Relaxed structures: Al3Ga3As4Sb2

In Al3Ga3As4Sb2, every Sb atom was replaced by P or Bi. Each began in the structure of Al3Ga3As4Sb2, and the atoms and the lattice relaxed within its symmetry.

Al3Ga3As4P2 (Cm), relaxed in PBE:
{"group": "Cm", "cell": {"a": 6.93, "b": 12.001, "c": 6.931, "beta": 109.5}, "sites": [["Al", "2a", 0.4941, 0.5, 0.0063], ["Al", "4b", 0.0033, 0.162, 0.497], ["As", "4b", 0.1234, 0.1655, 0.8744], ["As", "4b", 0.1258, 0.3335, 0.3758], ["Ga", "2a", 0.4953, 0, 0.5056], ["Ga", "4b", 0.0022, 0.3379, 0.9971], ["P", "2a", 0.1254, 0, 0.3745], ["P", "2a", 0.1258, 0.5, 0.8748]]}

Al3Ga3As4Bi2 (Cm), held on the lattice of Al3Ga3As4Sb2, relaxed in PBE:
{"group": "Cm", "cell": {"a": 7.222, "b": 12.506, "c": 7.221, "beta": 109.46}, "sites": [["Al", "2a", 0.4782, 0.5, 0.0177], ["Al", "4b", 0.0103, 0.1797, 0.4921], ["As", "4b", 0.3735, 0.3308, 0.1268], ["As", "4b", 0.3758, 0.1691, 0.6246], ["Bi", "2a", 0.3726, 0, 0.1215], ["Bi", "2a", 0.3805, 0.5, 0.6245], ["Ga", "2a", 0.4865, 0, 0.5159], ["Ga", "4b", 0.0066, 0.321, 0.9917]]}
